Monoclinic Sn3Ge5S4Se4 from first principles

The starting structure is that of GeSe (Pnma), with 3/8 of the Ge replaced by Sn and 1/2 of the Se replaced by S in one ordered arrangement.

How was it computed?
r2SCAN+rVV10: meta-GGA DFT (VASP), gave the structure
PBE0@PBE: hybrid DFT (GPAW), at the r2SCAN+rVV10 geometry
rev-vdW-DF2: plane-wave DFT (VASP), relaxed for itself

Computing times, on virtual CPUs of a shared Intel Xeon server
Method | k-points | One run
r2SCAN+rVV10 (VASP) | 3×7×3 | not given
rev-vdW-DF2 (VASP) | 3×7×3 | not given
GLLB-SC (GPAW) | 3×7×3 | 3.8 min on 2 CPUs
PBE0@PBE (GPAW) | 2×4×2 | 4.1 min on 4 CPUs
One run is the wall time to compute the 16-atom cell from scratch, at fixed geometry with those k-points, plus any analysis of its bands, orbitals and charges, which differs between methods.

The PBE0@PBE k-mesh misses a band edge, which was reached by a step of 0.45 eV along the r2SCAN+rVV10 bands. The formation energy's elemental references include the S8 molecule.

Where are the atoms?
Monoclinic, Pm (No. 6), with a = 8.984 Å, b = 3.832 Å, c = 11.012 Å, β = 90.3°
S 1a (0.242, 0, 0.8541), 1a (0.991, 0, 0.3374), 1a (0.749, 0, 0.8517), 1a (0.493, 0, 0.3413)
Ge 1b (0.073, 1/2, 0.8848), 1a (0.448, 0, 0.1249), 1b (0.578, 1/2, 0.8802), 1a (0.942, 0, 0.1214), 1a (0.802, 0, 0.6388)
Se 1b (0.257, 1/2, 0.1361), 1b (0.511, 1/2, 0.6508), 1b (0.753, 1/2, 0.1374), 1b (0.991, 1/2, 0.6554)
Sn 1a (0.299, 0, 0.6226), 1b (0.184, 1/2, 0.3780), 1b (0.688, 1/2, 0.3851)

What does the calculation predict?
Property | r2SCAN+rVV10 | PBE0@PBE | rev-vdW-DF2
Band gap (eV) | 1.03 | 1.83 | 0.76
Formation energy (eV/atom) | −0.349 | n/a | −0.391
Volume per atom (Å³) | 23.70 | n/a | 23.64
Harmonic-mean electron mass (m_e) | 0.452 | n/a | n/a

In r2SCAN+rVV10 the gap is indirect.